Relaxed structures: Si2SeCTe5

Hydrostatic pressure was applied to Si2SeCTe5. The atoms and the lattice relaxed at each pressure.

Si2SeCTe5 (P3m1), at 1 GPa, relaxed in rev-vdW-DF2 (VASP):
{"group": "P3m1", "cell": {"a": 3.924, "c": 16.188}, "sites": [["C", "1a", 0, 0, 0.8012], ["Se", "1a", 0, 0, 0.1476], ["Si", "1b", "1/3", "2/3", 0.6208], ["Si", "1c", "2/3", "1/3", 0.3986], ["Te", "1a", 0, 0, 0.5291], ["Te", "1b", "1/3", "2/3", 0.3084], ["Te", "1b", "1/3", "2/3", 0.9164], ["Te", "1c", "2/3", "1/3", 0.0381], ["Te", "1c", "2/3", "1/3", 0.7396]]}

Si2SeCTe5 (P3m1), at 2 GPa, relaxed in rev-vdW-DF2 (VASP):
{"group": "P3m1", "cell": {"a": 3.907, "c": 16.016}, "sites": [["C", "1a", 0, 0, 0.8019], ["Se", "1a", 0, 0, 0.1497], ["Si", "1b", "1/3", "2/3", 0.621], ["Si", "1c", "2/3", "1/3", 0.3987], ["Te", "1a", 0, 0, 0.5281], ["Te", "1b", "1/3", "2/3", 0.3075], ["Te", "1b", "1/3", "2/3", 0.9155], ["Te", "1c", "2/3", "1/3", 0.0385], ["Te", "1c", "2/3", "1/3", 0.7392]]}

Si2SeCTe5 (P3m1), at 4 GPa, relaxed in rev-vdW-DF2 (VASP) (doubtful: the cell's symmetry or starting geometry may have kept it from a lower structure):
{"group": "P3m1", "cell": {"a": 3.787, "c": 16.075}, "sites": [["C", "1a", 0, 0, 0.8335], ["Se", "1a", 0, 0, 0.1725], ["Si", "1b", "1/3", "2/3", 0.6228], ["Si", "1c", "2/3", "1/3", 0.4009], ["Te", "1a", 0, 0, 0.5056], ["Te", "1b", "1/3", "2/3", 0.2989], ["Te", "1b", "1/3", "2/3", 0.8983], ["Te", "1c", "2/3", "1/3", 0.05], ["Te", "1c", "2/3", "1/3", 0.7175]]}
